Relaxed structures: TaSe2

In strained TaSe2, one Ta atom in 9 was replaced by Ti or In. All runs used one cell of 27 atoms, in which the atoms and the lattice normal to the strained plane relaxed.

Ti substituting for Ta in TaSe2 (P-3m1), under -3% of biaxial strain in the (0001) plane, 1 in 9, relaxed in PBE+D3(BJ) (VASP):
{"group": "R-3m", "cell": {"a": 10.011, "c": 18.662}, "sites": [["Se", "18h", 0.1098, 0.2195, 0.9106], ["Se", "18h", 0.1109, 0.2218, 0.5751], ["Se", "18h", 0.111, 0.2221, 0.2405], ["Ta", "6c", 0, 0, 0.3328], ["Ta", "18f", 0, 0.3358, 0], ["Ti", "3a", 0, 0, 0]]}

In substituting for Ta in TaSe2 (P-3m1), under -3% of biaxial strain in the (0001) plane, 1 in 9, relaxed in PBE+D3(BJ) (VASP):
{"group": "R-3m", "cell": {"a": 10.011, "c": 18.831}, "sites": [["In", "3a", 0, 0, 0], ["Se", "18h", 0.0981, 0.5491, 0.5767], ["Se", "18h", 0.1099, 0.2199, 0.2385], ["Se", "18h", 0.1106, 0.2212, 0.5763], ["Ta", "6c", 0, 0, 0.3312], ["Ta", "18f", 0, 0.3445, 0]]}
